Relaxed structures: TaWS3Se

The amount of Nb in TaWS3Se was varied, by putting it in place of one Ta atom in cells of 54 and 24 atoms. In each cell the atoms and the lattice relaxed.

Nb substituting for Ta in TaWS3Se (P3m1), 11.1% Nb, relaxed in PBE+D3(BJ) (doubtful: the cells may differ in a second way, such as a distortion that only some of them made, so their differences needn't come from the stated change):
{"group": "R3m", "cell": {"a": 9.767, "c": 36.731}, "sites": [["Nb", "3a", 0, 0, 0.197], ["S", "3a", 0, 0, 0.0685], ["S", "3a", 0, 0, 0.3182], ["S", "3a", 0, 0, 0.4019], ["S", "3a", 0, 0, 0.6515], ["S", "3a", 0, 0, 0.7354], ["S", "3a", 0, 0, 0.9848], ["S", "9b", 0.2201, 0.1101, 0.5731], ["S", "9b", 0.2203, 0.4407, 0.5722], ["S", "9b", 0.2216, 0.1108, 0.2406], ["S", "18c", 0, 0.3334, 0.4019], ["S", "18c", 0.0001, 0.3334, 0.3182], ["Se", "9b", 0.2217, 0.4434, 0.4839], ["Se", "9b", 0.2218, 0.1109, 0.1485], ["Se", "9b", 0.2222, 0.4443, 0.1492], ["Ta", "3a", 0, 0, 0.5302], ["Ta", "3a", 0, 0, 0.8646], ["Ta", "18c", 0.0009, 0.3266, 0.1974], ["W", "9b", 0.2221, 0.1111, 0.6934], ["W", "9b", 0.2222, 0.4444, 0.6934], ["W", "9b", 0.2222, 0.4444, 0.0267]]}

Nb substituting for Ta in TaWS3Se (P3m1), 25% Nb, relaxed in PBE+D3(BJ):
{"group": "P3m1", "cell": {"a": 6.511, "c": 12.237}, "sites": [["Nb", "1a", 0, 0, 0.2576], ["S", "1a", 0, 0, 0.6211], ["S", "1a", 0, 0, 0.8725], ["S", "1c", "2/3", "1/3", 0.385], ["S", "3d", 0.1665, 0.333, 0.3863], ["S", "3d", 0.5, 0, 0.6211], ["S", "3d", 0.5, 0.0001, 0.8726], ["Se", "1c", "2/3", "1/3", 0.1166], ["Se", "3d", 0.167, 0.334, 0.1143], ["Ta", "3d", 0.0034, 0.5017, 0.2591], ["W", "1c", "2/3", "1/3", 0.7468], ["W", "3d", 0.1667, 0.3334, 0.7468]]}
